Relaxed structures: Ga7P4As2Sb

In Ga7P4As2Sb, one Ga atom in 21 (site 3 of 7) was replaced by Mg, Si or In. All runs used one cell of 42 atoms, in which the atoms and the lattice relaxed.

Ga7P4As2Sb (R3m), relaxed in CAM-B3LYP:
{"group": "R3m", "cell": {"a": 3.972, "c": 68.204}, "sites": [["As", "3a", 0, 0, 0.1053], ["As", "3a", 0, 0, 0.2531], ["Ga", "3a", 0, 0, 0.0015], ["Ga", "3a", 0, 0, 0.1413], ["Ga", "3a", 0, 0, 0.2891], ["Ga", "3a", 0, 0, 0.4264], ["Ga", "3a", 0, 0, 0.5742], ["Ga", "3a", 0, 0, 0.714], ["Ga", "3a", 0, 0, 0.8534], ["P", "3a", 0, 0, 0.3917], ["P", "3a", 0, 0, 0.6792], ["P", "3a", 0, 0, 0.8189], ["P", "3a", 0, 0, 0.9668], ["Sb", "3a", 0, 0, 0.5356]]}

Ga7P4As2Sb (R3m), relaxed in HSE06:
{"group": "R3m", "cell": {"a": 3.974, "c": 68.294}, "sites": [["As", "3a", 0, 0, 0.1052], ["As", "3a", 0, 0, 0.2532], ["Ga", "3a", 0, 0, 0.0016], ["Ga", "3a", 0, 0, 0.1412], ["Ga", "3a", 0, 0, 0.2893], ["Ga", "3a", 0, 0, 0.4262], ["Ga", "3a", 0, 0, 0.5743], ["Ga", "3a", 0, 0, 0.7139], ["Ga", "3a", 0, 0, 0.8532], ["P", "3a", 0, 0, 0.3915], ["P", "3a", 0, 0, 0.6792], ["P", "3a", 0, 0, 0.8188], ["P", "3a", 0, 0, 0.9668], ["Sb", "3a", 0, 0, 0.5357]]}

Mg substituting for Ga (site 3 of 7) in Ga7P4As2Sb (R3m), 1 in 21, relaxed in r2SCAN:
42
Lattice="0.0004 6.8569 0 5.9388 3.4288 0.0001 -1.9801 -1.1432 -22.932" pbc="T T T"
Ga 0.005 2.288 -22.808
Ga 3.954 2.289 -22.808
Ga 1.98 5.708 -22.808
P 0 0 -22.056
P 3.959 6.858 -22.056
P 1.979 3.428 -22.042
Ga 1.978 3.428 -19.689
Ga 0.001 6.856 -19.697
Ga 3.959 6.858 -19.697
P -0.001 4.572 -18.936
P 3.96 4.572 -18.943
P 1.979 7.998 -18.936
Ga -0.001 4.572 -16.582
Ga 3.96 4.572 -16.593
Ga 1.979 7.998 -16.582
As -0.004 2.283 -15.739
As 3.958 2.29 -15.739
As 1.983 5.711 -15.739
Ga -0.005 2.282 -13.294
Ga 3.959 2.292 -13.294
Ga 1.985 5.711 -13.294
P 1.966 3.421 -12.538
P 0.013 6.849 -12.539
P 3.959 6.872 -12.539
Ga 1.956 3.415 -10.202
Ga 0.024 6.843 -10.202
Ga 3.959 6.884 -10.202
Sb 3.959 4.571 -9.095
Sb 1.979 1.142 -8.94
Sb 0 4.571 -8.94
Mg 3.96 4.572 -6.335
Ga 1.98 1.143 -6.17
Ga 0.001 4.572 -6.17
As 0.039 2.308 -5.432
As 1.942 5.737 -5.431
As 3.96 9.099 -5.431
Ga 0.02 2.297 -2.99
Ga 1.96 5.726 -2.989
Ga 3.96 9.12 -2.989
P -0.011 0.006 -2.233
P 1.99 3.435 -2.232
P 3.959 6.844 -2.232

Mg substituting for Ga (site 3 of 7) in Ga7P4As2Sb (R3m), 1 in 21, relaxed in PBEsol (doubtful: it relaxed to a cell whose proportions differ from the given one's by over 8%):
42
Lattice="0.0005 6.8378 0.0001 5.9225 3.4193 0.0002 -1.975 -1.1402 -22.8843" pbc="T T T"
Ga 0.005 2.282 -22.758
Ga 3.943 2.283 -22.758
Ga 1.974 5.692 -22.758
P 1.973 3.418 -21.997
P 0.001 6.837 -22.011
P 3.948 6.839 -22.011
Ga 0.001 6.837 -19.658
Ga 3.948 6.839 -19.657
Ga 1.972 3.418 -19.648
P -0.002 4.559 -18.9
P 3.949 4.559 -18.91
P 1.974 7.976 -18.9
Ga -0.002 4.559 -16.55
Ga 3.949 4.559 -16.564
Ga 1.974 7.976 -16.55
As -0.005 2.276 -15.707
As 3.947 2.285 -15.707
As 1.978 5.694 -15.707
Ga -0.007 2.275 -13.265
Ga 3.948 2.287 -13.265
Ga 1.981 5.694 -13.265
P 1.959 3.41 -12.514
P 0.015 6.829 -12.515
P 3.948 6.855 -12.515
Ga 1.942 3.401 -10.18
Ga 0.032 6.819 -10.181
Ga 3.948 6.874 -10.181
Sb 3.948 4.558 -9.088
Sb 1.973 1.139 -8.907
Sb -0.001 4.558 -8.907
Mg 3.949 4.559 -6.346
Ga 1.975 1.14 -6.157
Ga 0.001 4.559 -6.157
As 0.033 2.298 -5.416
As 1.943 5.717 -5.415
As 3.949 9.081 -5.415
Ga 0.02 2.291 -2.978
Ga 1.955 5.71 -2.978
Ga 3.949 9.095 -2.977
P -0.012 0.007 -2.226
P 1.985 3.425 -2.226
P 3.949 6.825 -2.226

Mg substituting for Ga (site 3 of 7) in Ga7P4As2Sb (R3m), 1 in 21, relaxed in HSE06:
42
Lattice="0.0001 6.8699 0 5.9496 3.435 0 -1.9834 -1.1451 -23.0026" pbc="T T T"
Ga 0.004 2.292 -22.878
Ga 3.962 2.293 -22.878
Ga 1.983 5.719 -22.878
P 0 0 -22.123
P 1.982 3.435 -22.111
P 3.966 6.87 -22.123
Ga 1.982 3.434 -19.751
Ga 0.001 6.869 -19.759
Ga 3.966 6.871 -19.759
P -0.001 4.58 -18.996
P 3.967 4.58 -19.003
P 1.983 8.014 -18.996
Ga -0.001 4.58 -16.636
Ga 3.967 4.58 -16.647
Ga 1.983 8.014 -16.636
As -0.004 2.288 -15.789
As 3.966 2.295 -15.789
As 1.987 5.722 -15.789
Ga -0.005 2.287 -13.337
Ga 3.966 2.296 -13.337
Ga 1.989 5.722 -13.337
P 1.97 3.428 -12.58
P 0.013 6.862 -12.581
P 3.966 6.885 -12.581
Ga 1.958 3.42 -10.236
Ga 0.026 6.855 -10.237
Ga 3.967 6.899 -10.237
Sb 3.967 4.58 -9.121
Sb 1.983 1.145 -8.963
Sb 0 4.58 -8.963
Mg 3.966 4.58 -6.357
Ga 1.983 1.145 -6.18
Ga 0 4.58 -6.18
As 0.035 2.31 -5.447
As 1.948 5.745 -5.446
As 3.966 9.119 -5.446
Ga 0.018 2.301 -2.997
Ga 1.965 5.736 -2.996
Ga 3.966 9.139 -2.996
P -0.01 0.006 -2.238
P 1.993 3.441 -2.238
P 3.967 6.858 -2.238

Si substituting for Ga (site 3 of 7) in Ga7P4As2Sb (R3m), 1 in 21, relaxed in r2SCAN:
42
Lattice="0.0051 6.8836 0.0007 5.969 3.4462 0.0014 -1.9937 -1.1511 -22.6323" pbc="T T T"
Ga -0.005 2.291 -22.509
Ga 1.99 5.741 -22.509
Ga 3.986 9.177 -22.508
P -0.004 -0.002 -21.79
P 1.988 3.441 -21.801
P 3.979 6.884 -21.789
Ga -0.003 -0.001 -19.422
Ga 1.989 3.442 -19.428
Ga 3.98 6.884 -19.421
P 1.985 1.147 -18.692
P 0 4.586 -18.692
P 3.975 4.589 -18.688
Ga 1.987 1.148 -16.334
Ga 0.001 4.587 -16.334
Ga 3.977 4.59 -16.327
As -0.001 2.293 -15.497
As 1.987 5.737 -15.496
As 3.981 9.176 -15.496
Ga 0.001 2.294 -13.047
Ga 1.986 5.738 -13.047
Ga 3.981 9.174 -13.046
P -0.014 0.002 -12.309
P 1.995 3.445 -12.31
P 3.977 6.873 -12.308
Ga 1.99 3.443 -9.974
Ga 0.006 6.883 -9.972
Ga 3.983 6.888 -9.971
Sb 1.988 1.149 -8.908
Sb 0.003 4.588 -8.908
Sb 3.979 4.591 -8.845
Ga 1.989 1.149 -6.294
Ga 0.003 4.589 -6.294
Si 3.98 4.591 -6.252
As -0.045 2.267 -5.443
As 3.979 2.349 -5.441
As 2.037 5.712 -5.441
Ga -0.014 2.286 -2.946
Ga 3.982 2.319 -2.945
Ga 2.013 5.729 -2.945
P 1.981 3.437 -2.259
P 0.014 6.876 -2.259
P 3.981 6.898 -2.258

Si substituting for Ga (site 3 of 7) in Ga7P4As2Sb (R3m), 1 in 21, relaxed in PBEsol (doubtful: it relaxed to a cell whose proportions differ from the given one's by over 8%):
42
Lattice="0.0043 6.8684 0.0017 5.9547 3.438 0.0033 -1.9944 -1.1515 -22.5761" pbc="T T T"
Ga -0.01 2.283 -22.448
Ga 1.98 5.726 -22.446
Ga 3.971 9.153 -22.445
P -0.009 -0.005 -21.735
P 1.978 3.431 -21.746
P 3.964 6.865 -21.732
Ga -0.009 -0.004 -19.371
Ga 1.979 3.431 -19.377
Ga 3.965 6.866 -19.368
P 1.975 1.142 -18.649
P -0.006 4.573 -18.649
P 3.961 4.575 -18.642
Ga 1.978 1.143 -16.295
Ga -0.003 4.574 -16.295
Ga 3.963 4.577 -16.286
As -0.005 2.286 -15.46
As 1.977 5.723 -15.458
As 3.967 9.152 -15.456
Ga -0.002 2.287 -13.013
Ga 1.975 5.724 -13.012
Ga 3.967 9.15 -13.01
P -0.019 0 -12.286
P 1.987 3.436 -12.287
P 3.963 6.854 -12.283
Ga -0.004 -0.002 -9.954
Ga 1.982 3.433 -9.955
Ga 3.969 6.869 -9.95
Sb 1.98 1.144 -8.885
Sb -0.001 4.576 -8.885
Sb 3.965 4.578 -8.816
Ga 1.985 1.147 -6.28
Ga 0.004 4.579 -6.28
Si 3.971 4.581 -6.235
As -0.042 2.264 -5.423
As 3.97 2.34 -5.421
As 2.03 5.701 -5.421
Ga -0.015 2.28 -2.932
Ga 3.972 2.314 -2.93
Ga 2.008 5.716 -2.93
P 1.975 3.429 -2.248
P 0.014 6.861 -2.248
P 3.971 6.883 -2.247

Si substituting for Ga (site 3 of 7) in Ga7P4As2Sb (R3m), 1 in 21, relaxed in HSE06:
42
Lattice="-0.0006 6.9033 0.0001 5.9775 3.4511 0.0003 -1.9933 -1.1508 -22.6671" pbc="T T T"
Ga -0.005 2.298 -22.553
Ga 1.991 5.757 -22.553
Ga 3.988 9.201 -22.552
P -0.001 0 -21.827
P 1.992 3.451 -21.838
P 3.984 6.902 -21.827
Ga -0.001 0 -19.453
Ga 1.992 3.451 -19.46
Ga 3.984 6.902 -19.452
P 1.992 1.151 -18.722
P 0 4.601 -18.722
P 3.984 4.601 -18.718
Ga 1.992 1.151 -16.357
Ga 0 4.601 -16.357
Ga 3.984 4.601 -16.351
As 0.001 2.302 -15.519
As 1.989 5.754 -15.519
As 3.984 9.201 -15.519
Ga 0.003 2.303 -13.061
Ga 1.988 5.755 -13.061
Ga 3.984 9.199 -13.061
P -0.009 0.005 -12.325
P 2.001 3.457 -12.326
P 3.984 6.892 -12.325
Ga 1.991 3.451 -9.982
Ga 0 6.902 -9.981
Ga 3.984 6.903 -9.981
Sb 1.992 1.15 -8.92
Sb -0.001 4.602 -8.92
Sb 3.984 4.601 -8.853
Ga 1.992 1.151 -6.303
Ga 0 4.602 -6.303
Si 3.984 4.602 -6.263
As -0.05 2.272 -5.457
As 3.985 2.358 -5.457
As 2.042 5.724 -5.457
Ga -0.02 2.29 -2.953
Ga 3.985 2.322 -2.953
Ga 2.011 5.741 -2.953
P 1.981 3.445 -2.27
P 0.01 6.897 -2.27
P 3.984 6.915 -2.27

In substituting for Ga (site 3 of 7) in Ga7P4As2Sb (R3m), 1 in 21, relaxed in r2SCAN:
42
Lattice="0 6.8922 0.0001 5.9689 3.4461 0.0002 -1.9902 -1.1491 -22.8019" pbc="T T T"
Ga 0.004 2.3 -22.668
Ga 3.974 2.3 -22.668
Ga 1.989 5.738 -22.668
P 0 0 -21.931
P 1.989 3.446 -21.919
P 3.979 6.892 -21.93
Ga 1.988 3.445 -19.556
Ga 0 6.891 -19.563
Ga 3.979 6.893 -19.563
P -0.001 4.595 -18.817
P 3.98 4.595 -18.823
P 1.989 8.04 -18.817
Ga -0.001 4.595 -16.454
Ga 3.98 4.595 -16.464
Ga 1.989 8.04 -16.454
As -0.003 2.295 -15.625
As 3.978 2.302 -15.625
As 1.993 5.741 -15.625
Ga -0.004 2.295 -13.171
Ga 3.979 2.302 -13.171
Ga 1.994 5.741 -13.171
P 1.978 3.439 -12.432
P 0.012 6.885 -12.432
P 3.979 6.906 -12.432
Ga 1.954 3.426 -10.085
Ga 0.035 6.872 -10.085
Ga 3.979 6.932 -10.085
Sb 3.979 4.595 -9.134
Sb 1.989 1.148 -8.956
Sb 0 4.595 -8.956
In 3.979 4.595 -6.373
Ga 1.99 1.149 -6.303
Ga 0 4.595 -6.303
As 0.092 2.35 -5.422
As 1.898 5.796 -5.422
As 3.979 9.084 -5.421
Ga 0.013 2.305 -2.972
Ga 1.976 5.751 -2.971
Ga 3.979 9.174 -2.971
P -0.009 0.005 -2.234
P 1.998 3.451 -2.233
P 3.979 6.882 -2.233

In substituting for Ga (site 3 of 7) in Ga7P4As2Sb (R3m), 1 in 21, relaxed in PBEsol (doubtful: it relaxed to a cell whose proportions differ from the given one's by over 8%):
42
Lattice="0.0005 6.8766 0.0001 5.9561 3.4388 0.0002 -1.9858 -1.1465 -22.7621" pbc="T T T"
Ga 0.004 2.295 -22.62
Ga 3.966 2.295 -22.62
Ga 1.986 5.725 -22.62
P 0 0 -21.896
P 1.985 3.438 -21.883
P 3.971 6.877 -21.896
Ga 1.984 3.438 -19.524
Ga 0.001 6.876 -19.532
Ga 3.971 6.878 -19.532
P -0.001 4.585 -18.794
P 3.971 4.585 -18.802
P 1.985 8.022 -18.794
Ga -0.001 4.585 -16.438
Ga 3.972 4.585 -16.449
Ga 1.986 8.022 -16.438
As -0.003 2.29 -15.606
As 3.97 2.297 -15.606
As 1.989 5.728 -15.606
Ga -0.005 2.289 -13.158
Ga 3.97 2.298 -13.157
Ga 1.99 5.728 -13.157
P 1.974 3.432 -12.422
P 0.011 6.87 -12.423
P 3.971 6.89 -12.423
Ga 1.951 3.418 -10.085
Ga 0.036 6.857 -10.085
Ga 3.971 6.918 -10.085
Sb 3.97 4.584 -9.101
Sb 1.985 1.146 -8.931
Sb 0 4.584 -8.931
Ga 1.985 1.146 -6.28
Ga 0 4.584 -6.28
In 3.971 4.585 -6.341
As 0.091 2.345 -5.399
As 1.894 5.783 -5.398
As 3.971 9.064 -5.398
Ga 0.013 2.299 -2.944
Ga 1.972 5.738 -2.944
Ga 3.971 9.154 -2.944
P -0.009 0.005 -2.223
P 1.994 3.443 -2.223
P 3.971 6.866 -2.223

In substituting for Ga (site 3 of 7) in Ga7P4As2Sb (R3m), 1 in 21, relaxed in CAM-B3LYP:
42
Lattice="0.0001 6.9037 0.0001 5.9789 3.4519 0.0001 -1.9933 -1.1509 -22.8185" pbc="T T T"
Ga 0.004 2.303 -22.692
Ga 3.982 2.304 -22.692
Ga 1.993 5.748 -22.692
P 0 0 -21.948
P 1.992 3.451 -21.939
P 3.986 6.904 -21.948
Ga 0 0 -19.577
Ga 1.992 3.451 -19.57
Ga 3.986 6.904 -19.576
P -0.001 4.603 -18.825
P 3.986 4.603 -18.83
P 1.993 8.053 -18.825
Ga -0.001 4.603 -16.457
Ga 3.987 4.603 -16.464
Ga 1.993 8.054 -16.457
As -0.002 2.3 -15.63
As 3.985 2.305 -15.63
As 1.996 5.751 -15.63
Ga -0.003 2.299 -13.174
Ga 3.986 2.305 -13.173
Ga 1.996 5.751 -13.173
P 1.983 3.446 -12.428
P 0.01 6.898 -12.429
P 3.986 6.915 -12.428
Ga 1.965 3.436 -10.072
Ga 0.028 6.887 -10.073
Ga 3.986 6.936 -10.073
Sb 3.986 4.602 -9.124
Sb 1.993 1.15 -8.975
Sb -0.001 4.602 -8.975
In 3.986 4.603 -6.372
Ga 1.993 1.151 -6.32
Ga 0 4.603 -6.32
As 0.089 2.353 -5.443
As 1.904 5.804 -5.443
As 3.986 9.102 -5.443
Ga 0.014 2.309 -2.99
Ga 1.979 5.761 -2.99
Ga 3.986 9.189 -2.989
P -0.009 0.005 -2.245
P 2.001 3.457 -2.245
P 3.986 6.894 -2.245

In substituting for Ga (site 3 of 7) in Ga7P4As2Sb (R3m), 1 in 21, relaxed in HSE06:
42
Lattice="0.0001 6.9072 0 5.982 3.4537 0.0001 -1.9942 -1.1514 -22.851" pbc="T T T"
Ga 0.004 2.305 -22.718
Ga 3.984 2.305 -22.718
Ga 1.994 5.751 -22.718
P 0 0 -21.979
P 1.993 3.453 -21.969
P 3.988 6.908 -21.979
Ga 1.993 3.453 -19.598
Ga 0.001 6.907 -19.605
Ga 3.988 6.908 -19.605
P -0.001 4.605 -18.859
P 3.989 4.605 -18.865
P 1.994 8.057 -18.859
Ga -0.001 4.605 -16.489
Ga 3.989 4.605 -16.498
Ga 1.994 8.058 -16.489
As -0.003 2.301 -15.657
As 3.987 2.306 -15.657
As 1.997 5.754 -15.657
Ga -0.004 2.3 -13.196
Ga 3.988 2.307 -13.196
Ga 1.998 5.753 -13.196
P 1.983 3.447 -12.457
P 0.011 6.901 -12.457
P 3.988 6.92 -12.457
Ga 1.961 3.434 -10.102
Ga 0.033 6.888 -10.103
Ga 3.988 6.946 -10.102
Sb 3.988 4.605 -9.145
Sb 1.994 1.151 -8.976
Sb 0 4.605 -8.976
In 3.988 4.605 -6.385
Ga 1.994 1.151 -6.32
Ga 0 4.605 -6.32
As 0.088 2.353 -5.438
As 1.905 5.807 -5.437
As 3.988 9.107 -5.437
Ga 0.013 2.31 -2.98
Ga 1.981 5.764 -2.98
Ga 3.988 9.195 -2.98
P -0.008 0.005 -2.241
P 2.002 3.458 -2.241
P 3.988 6.897 -2.241
